Relaxed structures: AgCl

Films of AgCl with (001) faces were cut to different thicknesses. Each has the bulk's composition, and bare surfaces. The in-plane lattice was held at the bulk's, and all atoms relaxed.

The (001) surface of AgCl (Fm-3m), 8.2 Å film, relaxed in r2SCAN (VASP):
6
Lattice="3.9184 0 0 0 3.9184 0 0 0 18.4444" pbc="T T F"
Cl 0 0 6.387
Ag 1.959 1.959 6.51
Ag 0 0 9.222
Cl 1.959 1.959 9.222
Ag 1.959 1.959 11.935
Cl 0 0 12.057

The (001) surface of AgCl (Fm-3m), 10.9 Å film, relaxed in r2SCAN (VASP):
8
Lattice="3.9184 0 0 0 3.9184 0 0 0 21.1666" pbc="T T F"
Cl 0 0 6.338
Ag 1.959 1.959 6.541
Ag 0 0 9.107
Cl 1.959 1.959 9.255
Cl 0 0 11.912
Ag 1.959 1.959 12.06
Ag 0 0 14.626
Cl 1.959 1.959 14.829

The (001) surface of AgCl (Fm-3m), 13.6 Å film, relaxed in r2SCAN (VASP):
10
Lattice="3.9184 0 0 0 3.9184 0 0 0 23.8888" pbc="T T F"
Cl 0 0 6.317
Ag 1.959 1.959 6.479
Ag 0 0 9.119
Cl 1.959 1.959 9.195
Cl 0 0 11.944
Ag 1.959 1.959 11.944
Cl 1.959 1.959 14.694
Ag 0 0 14.769
Ag 1.959 1.959 17.409
Cl 0 0 17.572

The (001) surface of AgCl (Fm-3m), 16.3 Å film, relaxed in r2SCAN (VASP):
12
Lattice="3.9184 0 0 0 3.9184 0 0 0 26.611" pbc="T T F"
Cl 0 0 6.291
Ag 1.959 1.959 6.477
Ag 0 0 9.076
Cl 1.959 1.959 9.191
Cl 0 0 11.891
Ag 1.959 1.959 11.962
Ag 0 0 14.649
Cl 1.959 1.959 14.72
Cl 0 0 17.42
Ag 1.959 1.959 17.535
Ag 0 0 20.134
Cl 1.959 1.959 20.32

The (001) surface of AgCl (Fm-3m), 16.3 Å film, relaxed in PBEsol (GPAW):
12
Lattice="3.8506 0 0 0 3.8506 0 0 0 26.611" pbc="T T F"
Cl 0 0 6.394
Ag 1.925 1.925 6.58
Ag 0 0 9.139
Cl 1.925 1.925 9.254
Cl 0 0 11.911
Ag 1.925 1.925 11.982
Ag 0 0 14.629
Cl 1.925 1.925 14.7
Cl 0 0 17.357
Ag 1.925 1.925 17.472
Ag 0 0 20.031
Cl 1.925 1.925 20.217
